Computed properties of Mn2RuAl2Ga (I4mm)

This crystal was modelled from Mn2FeAl3 (P4/mmm) by replacing Fe by Ru, then replacing 33.3% of the Al by Ga in an ordered pattern.

The geometry is from r2SCAN (500 eV cutoff) under symmetry constraints. Values from PBEsol and the machine-learned potential PET-OMat-S follow a separate relaxation.

Computing times, on virtual CPUs of a shared AMD EPYC server
Method | k-points | One run
r2SCAN | 7×7×7 | 3.2 min on 1 CPU
PBEsol | 7×7×7 | 1.9 min on 1 CPU
PET-OMat-S | n/a | under 1 s on 1 CPU
PBEsol+DMFT (w2dynamics) | 8×8×8 | not given
One run is the wall time to compute the 12-atom cell from scratch, at fixed geometry with those k-points, plus any analysis of its bands, orbitals and charges, which differs between methods. DMFT's k-points and times are for primitive cells, which can have fewer atoms, and one run covers its bands and all the iterations of its loop.

r2SCAN tends to overstate a metal's moments. The formation energy's elemental references include antiferromagnetic fcc Mn. The density of states is a broadened average over interpolated bands, and can be 20% or more from the value at the Fermi level itself. The spins were started parallel, and another order may lie lower.

The crystal is tetragonal (I4mm). Its primitive cell in POSCAR format:
Mn2RuAl2Ga
1.0
0 0 4.3347
0 -4.3347 0
8.7043 2.1673 -2.1673
Ga Al Mn Ru
2 4 4 2
Direct
0.2497 0.7497 0.4994
0.5811 0.0811 0.1622
0.7509 0.2509 0.5018
0.0773 0.5773 0.1547
0.4219 0.9219 0.8438
0.9206 0.4206 0.8412
0.1676 0.1676 0.3352
0.6676 0.6676 0.3352
0.3318 0.3318 0.6636
0.8318 0.8318 0.6636
0.9998 0.9998 0.9996
0.4998 0.4998 0.9996

At 0 K, r2SCAN finds no imaginary vibration at the zone centre, though PBEsol finds a vibration that is very soft or unstable.

Property | Method and value
Formation energy (eV/atom) | r2SCAN gives −0.389, PBEsol gives −0.293, PET-OMat-S gives −0.322
Spin moment per atom (μB) | r2SCAN gives 1.05, PBEsol gives 0.70
Volume per atom (Å³) | r2SCAN gives 13.63, PBEsol gives 12.78, PET-OMat-S gives 13.37
Density of states within 0.4 eV of E_F (states/eV per atom) | r2SCAN gives 0.46, PBEsol gives 0.77

It has no band gap in r2SCAN. Dynamical mean-field theory (PBEsol+DMFT in w2dynamics; U = 6 eV and J = 0.76 eV on Mn d; U = 4.7 eV and J = 0.62 eV on Ru d) describes the paramagnet at 600 K. Such results depend on U and J. The paramagnet is a bad metal, in which d electrons of Mn scatter too strongly to form quasiparticles, so it has no mass enhancement. It has unscreened d moments of up to 2.7 μB.